Relaxed structures: PbSn3O8

One point defect at a time was put into PbSn3O8: O vacancy (site 1 of 3); O vacancy (site 2 of 3); Sn vacancy (site 1 of 2). The perfect cell has 24 atoms. Its lattice was held, and the atoms relaxed.

A neutral O vacancy (site 1 of 3) in PbSn3O8 (Cmmm), 24-atom cell, relaxed in PBEsol (VASP):
23
Lattice="-6.8154 0 0 0 -6.8354 0 3.4077 3.4177 6.5306" pbc="T T T"
O -3.499 -5.582 0.005
O -3.499 -1.253 0.005
Pb -3.438 -3.418 0.053
Pb -6.243 0 0.178
Sn -0.051 -3.418 1.581
Sn -3.217 0 1.635
O -4.793 -3.418 1.7
O -2.11 -3.418 1.739
O -1.249 0 1.693
O 0.089 -4.78 3.196
O 0.089 -2.055 3.196
O -3.519 -1.297 3.218
O -3.519 1.297 3.218
Sn -3.461 -3.418 3.315
Sn -0.184 0 3.364
O -1.935 -3.418 4.687
Sn 0.132 -3.418 4.818
O 1.229 0 4.821
O 2.151 -3.418 4.93
Sn -3.524 0 4.889
O -1.454 0 4.902
O 3.292 -1.28 6.499
O 3.292 1.28 6.499

A neutral O vacancy (site 2 of 3) in PbSn3O8 (Cmmm), 24-atom cell, relaxed in PBEsol (VASP):
{"group": "Imm2", "cell": {"a": 6.815, "b": 13.061, "c": 6.835}, "sites": [["O", "2a", 0, 0, 0.3183], ["O", "2a", 0, 0, 0.6931], ["O", "2b", 0, 0.5, 0.3522], ["O", "4d", 0, 0.2431, 0.3035], ["O", "4d", 0, 0.2532, 0.6953], ["O", "8e", 0.1979, 0.3718, 0.0132], ["O", "8e", 0.1981, 0.1308, 0.0057], ["Pb", "2a", 0, 0, 0.0034], ["Pb", "2b", 0, 0.5, 0.8958], ["Sn", "4d", 0, 0.1249, 0.5092], ["Sn", "4d", 0, 0.2535, 0.0012], ["Sn", "4d", 0, 0.3648, 0.479]]}

A neutral Sn vacancy (site 1 of 2) in PbSn3O8 (Cmmm), 24-atom cell, spin-polarized, relaxed in PBEsol (VASP):
23
Lattice="-6.8154 0 0 0 -6.8354 0 3.4077 3.4177 6.5306" pbc="T T T"
O 0 -4.68 0
Pb -3.408 -3.418 0.025
O 0 -2.155 0
Pb 0 0 0.003
Sn 0 -3.418 1.644
O -4.759 -3.418 1.703
O -2.056 -3.418 1.703
O -5.502 0 1.712
O -1.313 0 1.712
O 0 -4.742 3.249
Sn -3.408 -3.418 3.247
O 0 -2.094 3.249
Sn 0 0 3.287
O -3.408 -1.381 3.376
O -3.408 1.381 3.376
O -2.065 -3.418 4.833
O 2.065 -3.418 4.833
O -1.349 0 4.832
O 1.349 0 4.832
Sn 0 -3.418 4.856
Sn -3.408 0 4.865
O 0 -2.125 6.421
O 0 2.125 6.421
